Cs4IrS4 (C2/m)

Cs4IrS4 was built from Cs4IrO4 (C2/m) by replacing O by S.

Method
Structure relaxed by PBEsol in our DFT code. Also run on that structure: the hybrid HSE06 (our DFT code). Relaxed separately: the machine-learned potential SevenNet-0 and r2SCAN (our DFT code).

Computing times, on virtual CPUs of a shared AMD EPYC server
Method | k-points | One run
PBEsol (our DFT code) | 5×5×5 | 1.9 min on 1 CPU
r2SCAN (our DFT code) | 5×5×5 | 56 s on 2 CPUs
HSEsol (our DFT code) | 3×3×3 | 70 s on 2 CPUs
HSE06 (our DFT code) | 5×5×5 | 76 s on 8 CPUs
SevenNet-0 | n/a | under 1 s on 1 CPU
One run is the wall time to compute the 9-atom cell from scratch, at fixed geometry with those k-points, plus any analysis of its bands, orbitals and charges, which differs between methods.

Spin-orbit coupling is left out of the properties listed below, though the crystal holds Ir. The formation energy's elemental references include the S8 molecule. Bulk Cs4IrS4 was computed with parallel spins. At its relaxed geometry under PBEsol, the lower of two antiparallel starts ends about 30 meV per magnetic atom lower, so the moment, gap and stability given are not the ground state's.

Structure
data_Cs4IrS4
_symmetry_space_group_name_H-M 'C2/m'
_symmetry_Int_Tables_number 12
_cell_length_a 11.13
_cell_length_b 7.853
_cell_length_c 7.185
_cell_angle_alpha 90
_cell_angle_beta 101.12
_cell_angle_gamma 90
loop_
_atom_site_label
_atom_site_fract_x
_atom_site_fract_y
_atom_site_fract_z
S1 0.0986 0.2063 0.1995
Cs1 0.1761 0 0.624
Cs2 0.3694 0 0.1517
Ir1 0 0 0

Properties
Property | PBEsol | HSE06 | SevenNet-0 | r2SCAN
Band gap (eV) | 0.06 | 0.91 | n/a | 0.28
Formation energy (eV/atom) | −0.774 | n/a | −0.833 | −0.957
Spin moment per atom (μB) | 0.33 | 0.33 | n/a | 0.33
Volume per atom (Å³) | 34.23 | n/a | 38.10 | 36.00
Bulk modulus (GPa) | n/a | n/a | 14 | 16
Harmonic-mean electron mass (m_e) | n/a | 1.511 | n/a | n/a

The PBEsol gap is so narrow that the bands may be crossed or inverted. r2SCAN-L in the program VASP has no result, as it failed a test of convergence.

Stability
At 0 K, r2SCAN finds no imaginary vibration at the zone centre.